Crystal record: EuPd2C2 (Fddd)

The starting structure is that of YIr2B2 (Fddd), with Y replaced by Eu, Ir replaced by Pd, and B replaced by C.

Method
VASP relaxed the atoms and the lattice in PBE+U, with PBE PAW potentials (C, Pd, Eu), a 520 eV cutoff, Gaussian smearing of 0.1 eV, U = 6 eV on Eu f and 6×6×6 k-points along the computed cell's own vectors. The spins are collinear and spin–orbit coupling is left out, so no moment has an orbital part. An atom's moment is the part within a sphere round it, so the atoms' moments needn't add up to the cell's. In a test, a search of spin orders like the one below ended with antiparallel spins for three in four known antiferromagnets, and with parallel ones for seven in eight ferromagnets.

Computing times, on virtual CPUs of a shared Intel Xeon server
Method | k-points | Work | Runs | Total CPU time
PBE+U (VASP) | 6×6×6 | 1 cell of 10 atoms, relaxed | 7 | 26 h
A total includes any relaxation, mostly from another method's geometry, and further runs for band edges, spin states, other properties or references, whose cells and meshes can differ.

A machine-learned potential finds that the relaxed structure, once disturbed, distorts and gains about 104 meV per atom or more. The atoms moved far, or the cell changed much in shape, as it relaxed. So its bonds may not be those of the starting structure. The PBE+U formation energy is against the pure elements, each relaxed by the same method, and has no fitted corrections. In a test on known compounds, such values lay typically 0.05 eV per atom from measured enthalpies, and over 0.18 in one case of ten.

Results
Net spin moment of the 10-atom cell: PBE+U gives 14.07 μB
Formation energy: PBE+U gives 0.495 eV/atom
Volume: PBE+U gives 15.20 Å³ per atom

In PBE+U the state given has parallel spins, and no gap or one of under 0.1 eV. Its spins started with sizes of 7 μB on Eu. The crystal was first relaxed from a start with parallel spins, and two other patterns of signs were then tried at that geometry. The first state is the one given. The nearest other had antiparallel spins that cancel, and lay within 1 meV per atom of Eu of it, above or below. So small a difference leaves the true order open. The relaxation kept the symmetry of the atoms and their starting spins. Any distortions of under 0.02 Å were then averaged out.

As the formation energy is positive, the crystal is unstable against its elements in this method.

Structure
The crystal is orthorhombic (Fddd). Its 10-atom cell in POSCAR format:
EuPd2C2
1.0
0 4.9116 4.7569
3.2526 0 4.7569
3.2526 4.9116 0
C Pd Eu
4 4 2
Direct
0.5658 0.9342 0.5658
0.3158 0.6842 0.3158
0.9342 0.5658 0.9342
0.6842 0.3158 0.6842
0.8939 0.8939 0.6061
0.6439 0.6439 0.3561
0.3561 0.3561 0.6439
0.6061 0.6061 0.8939
0.25 0.25 0.25
0 0 0

Spin moments in μB, in the same order of atoms:
PBE+U: −0.01 −0.01 −0.01 −0.01 0.00 0.00 0.00 0.00 6.70 6.70